Relaxed structures: Nb2W2S7Te

In Nb2W2S7Te, one W atom in 6 (site 2 of 2) was replaced by Sc, Sb or Ta. All runs used one cell of 36 atoms, in which the atoms and the lattice relaxed.

Nb2W2S7Te (P3m1), relaxed in r2SCAN+D3(BJ)-ATM:
{"group": "P3m1", "cell": {"a": 3.281, "c": 25.356}, "sites": [["Nb", "1a", 0, 0, 0.6291], ["Nb", "1c", "2/3", "1/3", 0.3905], ["S", "1a", 0, 0, 0.4497], ["S", "1a", 0, 0, 0.812], ["S", "1a", 0, 0, 0.9323], ["S", "1c", "2/3", "1/3", 0.0556], ["S", "1c", "2/3", "1/3", 0.1759], ["S", "1c", "2/3", "1/3", 0.5672], ["S", "1c", "2/3", "1/3", 0.6909], ["Te", "1a", 0, 0, 0.3089], ["W", "1a", 0, 0, 0.1157], ["W", "1c", "2/3", "1/3", 0.8722]]}

Sc substituting for W (site 2 of 2) in Nb2W2S7Te (P3m1), 1 in 6, relaxed in r2SCAN+D3(BJ):
{"group": "P31m", "cell": {"a": 5.762, "c": 24.848}, "sites": [["Nb", "1a", 0, 0, 0.3717], ["Nb", "2b", "1/3", "2/3", 0.3717], ["Nb", "3c", 0, 0.6669, 0.6112], ["S", "1a", 0, 0, 0.0659], ["S", "1a", 0, 0, 0.1873], ["S", "1a", 0, 0, 0.5517], ["S", "2b", "1/3", "2/3", 0.066], ["S", "2b", "1/3", "2/3", 0.1874], ["S", "2b", "1/3", "2/3", 0.5518], ["S", "3c", 0, 0.6417, 0.9443], ["S", "3c", 0, 0.6428, 0.8218], ["S", "3c", 0, 0.6667, 0.4341], ["S", "3c", 0, 0.6667, 0.3092], ["Sc", "1a", 0, 0, 0.8835], ["Te", "1a", 0, 0, 0.693], ["Te", "2b", "1/3", "2/3", 0.6925], ["W", "2b", "1/3", "2/3", 0.8832], ["W", "3c", 0, 0.6666, 0.1266]]}

Sc substituting for W (site 2 of 2) in Nb2W2S7Te (P3m1), 1 in 6, relaxed in rVV10:
{"group": "P31m", "cell": {"a": 5.836, "c": 25.031}, "sites": [["Nb", "1a", 0, 0, 0.6289], ["Nb", "2b", "1/3", "2/3", 0.6289], ["Nb", "3c", 0, 0.3332, 0.3891], ["S", "1a", 0, 0, 0.4491], ["S", "1a", 0, 0, 0.8122], ["S", "1a", 0, 0, 0.9347], ["S", "2b", "1/3", "2/3", 0.4491], ["S", "2b", "1/3", "2/3", 0.8121], ["S", "2b", "1/3", "2/3", 0.9345], ["S", "3c", 0, 0.3333, 0.6918], ["S", "3c", 0, 0.3333, 0.5661], ["S", "3c", 0, 0.3557, 0.178], ["S", "3c", 0, 0.3571, 0.0546], ["Sc", "1a", 0, 0, 0.1158], ["Te", "1a", 0, 0, 0.3061], ["Te", "2b", "1/3", "2/3", 0.3064], ["W", "2b", "1/3", "2/3", 0.1162], ["W", "3c", 0, 0.3334, 0.8734]]}

Sc substituting for W (site 2 of 2) in Nb2W2S7Te (P3m1), 1 in 6, relaxed in r2SCAN+D3(BJ)-ATM:
{"group": "P31m", "cell": {"a": 5.77, "c": 25.076}, "sites": [["Nb", "1a", 0, 0, 0.6285], ["Nb", "2b", "1/3", "2/3", 0.6285], ["Nb", "3c", 0, 0.3332, 0.3887], ["S", "1a", 0, 0, 0.4477], ["S", "1a", 0, 0, 0.8133], ["S", "1a", 0, 0, 0.9336], ["S", "2b", "1/3", "2/3", 0.4477], ["S", "2b", "1/3", "2/3", 0.8132], ["S", "2b", "1/3", "2/3", 0.9335], ["S", "3c", 0, 0.3333, 0.6904], ["S", "3c", 0, 0.3333, 0.5666], ["S", "3c", 0, 0.3573, 0.1774], ["S", "3c", 0, 0.3586, 0.0561], ["Sc", "1a", 0, 0, 0.1164], ["Te", "1a", 0, 0, 0.3077], ["Te", "2b", "1/3", "2/3", 0.308], ["W", "2b", "1/3", "2/3", 0.1167], ["W", "3c", 0, 0.3334, 0.8734]]}

Sc substituting for W (site 2 of 2) in Nb2W2S7Te (P3m1), 1 in 6, relaxed in HSE06+D3(BJ) (doubtful: the cells may differ in a second way, such as a distortion that only some of them made, so their differences needn't come from the stated change):
{"group": "P31m", "cell": {"a": 5.663, "c": 23.93}, "sites": [["Nb", "1a", 0, 0, 0.3722], ["Nb", "2b", "1/3", "2/3", 0.3723], ["Nb", "3c", 0, 0.6719, 0.612], ["S", "1a", 0, 0, 0.063], ["S", "1a", 0, 0, 0.1894], ["S", "1a", 0, 0, 0.549], ["S", "2b", "1/3", "2/3", 0.0633], ["S", "2b", "1/3", "2/3", 0.1894], ["S", "2b", "1/3", "2/3", 0.5504], ["S", "3c", 0, 0.6421, 0.9457], ["S", "3c", 0, 0.6437, 0.8184], ["S", "3c", 0, 0.6665, 0.4369], ["S", "3c", 0, 0.6668, 0.3074], ["Sc", "1a", 0, 0, 0.8827], ["Te", "1a", 0, 0, 0.6981], ["Te", "2b", "1/3", "2/3", 0.6952], ["W", "2b", "1/3", "2/3", 0.8822], ["W", "3c", 0, 0.6667, 0.1263]]}

Sb substituting for W (site 2 of 2) in Nb2W2S7Te (P3m1), 1 in 6, relaxed in r2SCAN+D3(BJ):
{"group": "P31m", "cell": {"a": 5.798, "c": 24.864}, "sites": [["Nb", "1a", 0, 0, 0.3717], ["Nb", "2b", "1/3", "2/3", 0.3717], ["Nb", "3c", 0, 0.6672, 0.6104], ["S", "1a", 0, 0, 0.0667], ["S", "1a", 0, 0, 0.1877], ["S", "1a", 0, 0, 0.5513], ["S", "2b", "1/3", "2/3", 0.067], ["S", "2b", "1/3", "2/3", 0.1877], ["S", "2b", "1/3", "2/3", 0.5514], ["S", "3c", 0, 0.6299, 0.9455], ["S", "3c", 0, 0.6318, 0.8211], ["S", "3c", 0, 0.6667, 0.4338], ["S", "3c", 0, 0.6667, 0.3095], ["Sb", "1a", 0, 0, 0.8842], ["Te", "1a", 0, 0, 0.6917], ["Te", "2b", "1/3", "2/3", 0.691], ["W", "2b", "1/3", "2/3", 0.8831], ["W", "3c", 0, 0.6667, 0.1273]]}

Sb substituting for W (site 2 of 2) in Nb2W2S7Te (P3m1), 1 in 6, relaxed in rVV10:
{"group": "P31m", "cell": {"a": 5.886, "c": 25.007}, "sites": [["Nb", "1a", 0, 0, 0.3713], ["Nb", "2b", "1/3", "2/3", 0.3713], ["Nb", "3c", 0, 0.6671, 0.6101], ["S", "1a", 0, 0, 0.0661], ["S", "1a", 0, 0, 0.1882], ["S", "1a", 0, 0, 0.5507], ["S", "2b", "1/3", "2/3", 0.0665], ["S", "2b", "1/3", "2/3", 0.1883], ["S", "2b", "1/3", "2/3", 0.5507], ["S", "3c", 0, 0.6254, 0.9468], ["S", "3c", 0, 0.6278, 0.8207], ["S", "3c", 0, 0.6666, 0.4338], ["S", "3c", 0, 0.6667, 0.3087], ["Sb", "1a", 0, 0, 0.885], ["Te", "1a", 0, 0, 0.6926], ["Te", "2b", "1/3", "2/3", 0.6918], ["W", "2b", "1/3", "2/3", 0.8835], ["W", "3c", 0, 0.6667, 0.1273]]}

Sb substituting for W (site 2 of 2) in Nb2W2S7Te (P3m1), 1 in 6, relaxed in r2SCAN+D3(BJ)-ATM:
{"group": "P31m", "cell": {"a": 5.807, "c": 25.09}, "sites": [["Nb", "1a", 0, 0, 0.6284], ["Nb", "2b", "1/3", "2/3", 0.6284], ["Nb", "3c", 0, 0.3331, 0.3896], ["S", "1a", 0, 0, 0.4481], ["S", "1a", 0, 0, 0.8128], ["S", "1a", 0, 0, 0.9327], ["S", "2b", "1/3", "2/3", 0.4481], ["S", "2b", "1/3", "2/3", 0.8127], ["S", "2b", "1/3", "2/3", 0.9325], ["S", "3c", 0, 0.3333, 0.69], ["S", "3c", 0, 0.3333, 0.5669], ["S", "3c", 0, 0.3687, 0.1782], ["S", "3c", 0, 0.3704, 0.055], ["Sb", "1a", 0, 0, 0.1158], ["Te", "1a", 0, 0, 0.3091], ["Te", "2b", "1/3", "2/3", 0.3096], ["W", "2b", "1/3", "2/3", 0.1167], ["W", "3c", 0, 0.3333, 0.8727]]}

Sb substituting for W (site 2 of 2) in Nb2W2S7Te (P3m1), 1 in 6, relaxed in HSE06+D3(BJ) (doubtful: the cells may differ in a second way, such as a distortion that only some of them made, so their differences needn't come from the stated change):
{"group": "P31m", "cell": {"a": 5.696, "c": 23.92}, "sites": [["Nb", "1a", 0, 0, 0.6276], ["Nb", "2b", "1/3", "2/3", 0.6275], ["Nb", "3c", 0, 0.3288, 0.3886], ["S", "1a", 0, 0, 0.451], ["S", "1a", 0, 0, 0.8103], ["S", "1a", 0, 0, 0.9365], ["S", "2b", "1/3", "2/3", 0.4499], ["S", "2b", "1/3", "2/3", 0.8103], ["S", "2b", "1/3", "2/3", 0.9361], ["S", "3c", 0, 0.3331, 0.6922], ["S", "3c", 0, 0.3335, 0.5632], ["S", "3c", 0, 0.3651, 0.1826], ["S", "3c", 0, 0.3672, 0.0533], ["Sb", "1a", 0, 0, 0.1166], ["Te", "1a", 0, 0, 0.303], ["Te", "2b", "1/3", "2/3", 0.306], ["W", "2b", "1/3", "2/3", 0.1181], ["W", "3c", 0, 0.3332, 0.8733]]}

Ta substituting for W (site 2 of 2) in Nb2W2S7Te (P3m1), 1 in 6, relaxed in r2SCAN+D3(BJ):
{"group": "P31m", "cell": {"a": 5.705, "c": 24.966}, "sites": [["Nb", "1a", 0, 0, 0.6285], ["Nb", "2b", "1/3", "2/3", 0.6285], ["Nb", "3c", 0, 0.3332, 0.3892], ["S", "1a", 0, 0, 0.4491], ["S", "1a", 0, 0, 0.8122], ["S", "1a", 0, 0, 0.9338], ["S", "2b", "1/3", "2/3", 0.4491], ["S", "2b", "1/3", "2/3", 0.8122], ["S", "2b", "1/3", "2/3", 0.9338], ["S", "3c", 0, 0.3333, 0.6911], ["S", "3c", 0, "1/3", 0.5659], ["S", "3c", 0, 0.3392, 0.1777], ["S", "3c", 0, 0.3394, 0.0558], ["Ta", "1a", 0, 0, 0.1166], ["Te", "1a", 0, 0, 0.3069], ["Te", "2b", "1/3", "2/3", 0.3071], ["W", "2b", "1/3", "2/3", 0.1167], ["W", "3c", 0, 0.3333, 0.873]]}

Ta substituting for W (site 2 of 2) in Nb2W2S7Te (P3m1), 1 in 6, relaxed in rVV10:
{"group": "P31m", "cell": {"a": 5.777, "c": 25.183}, "sites": [["Nb", "1a", 0, 0, 0.3707], ["Nb", "2b", "1/3", "2/3", 0.3707], ["Nb", "3c", 0, 0.6667, 0.6105], ["S", "1a", 0, 0, 0.0657], ["S", "1a", 0, 0, 0.1882], ["S", "1a", 0, 0, 0.5502], ["S", "2b", "1/3", "2/3", 0.0657], ["S", "2b", "1/3", "2/3", 0.1882], ["S", "2b", "1/3", "2/3", 0.5502], ["S", "3c", 0, 0.6609, 0.9454], ["S", "3c", 0, 0.6611, 0.8225], ["S", "3c", 0, 0.6667, 0.4336], ["S", "3c", 0, 0.6667, 0.3078], ["Ta", "1a", 0, 0, 0.8841], ["Te", "1a", 0, 0, 0.6943], ["Te", "2b", "1/3", "2/3", 0.6942], ["W", "2b", "1/3", "2/3", 0.884], ["W", "3c", 0, 0.6667, 0.127]]}

Ta substituting for W (site 2 of 2) in Nb2W2S7Te (P3m1), 1 in 6, relaxed in r2SCAN+D3(BJ)-ATM:
{"group": "P31m", "cell": {"a": 5.715, "c": 25.186}, "sites": [["Nb", "1a", 0, 0, 0.6286], ["Nb", "2b", "1/3", "2/3", 0.6286], ["Nb", "3c", 0, 0.3333, 0.389], ["S", "1a", 0, 0, 0.4483], ["S", "1a", 0, 0, 0.8128], ["S", "1a", 0, 0, 0.9334], ["S", "2b", "1/3", "2/3", 0.4483], ["S", "2b", "1/3", "2/3", 0.8128], ["S", "2b", "1/3", "2/3", 0.9333], ["S", "3c", 0, 0.3333, 0.6906], ["S", "3c", 0, 0.3333, 0.5666], ["S", "3c", 0, 0.3392, 0.1772], ["S", "3c", 0, 0.3394, 0.0563], ["Ta", "1a", 0, 0, 0.1166], ["Te", "1a", 0, 0, 0.3075], ["Te", "2b", "1/3", "2/3", 0.3076], ["W", "2b", "1/3", "2/3", 0.1167], ["W", "3c", 0, 0.3333, 0.8731]]}

Ta substituting for W (site 2 of 2) in Nb2W2S7Te (P3m1), 1 in 6, relaxed in HSE06+D3(BJ) (doubtful: the cells may differ in a second way, such as a distortion that only some of them made, so their differences needn't come from the stated change):
{"group": "P31m", "cell": {"a": 5.547, "c": 24.267}, "sites": [["Nb", "1a", 0, 0, 0.6307], ["Nb", "2b", "1/3", "2/3", 0.6307], ["Nb", "3c", 0, 0.3332, 0.3895], ["S", "1a", 0, 0, 0.4529], ["S", "1a", 0, 0, 0.8105], ["S", "1a", 0, 0, 0.9366], ["S", "2b", "1/3", "2/3", 0.4528], ["S", "2b", "1/3", "2/3", 0.8105], ["S", "2b", "1/3", "2/3", 0.9366], ["S", "3c", 0, 0.3333, 0.5658], ["S", "3c", 0, 0.3333, 0.6954], ["S", "3c", 0, 0.3389, 0.179], ["S", "3c", 0, 0.3394, 0.0522], ["Ta", "1a", 0, 0, 0.1154], ["Te", "1a", 0, 0, 0.2983], ["Te", "2b", "1/3", "2/3", 0.2987], ["W", "2b", "1/3", "2/3", 0.1155], ["W", "3c", 0, 0.3333, 0.8735]]}
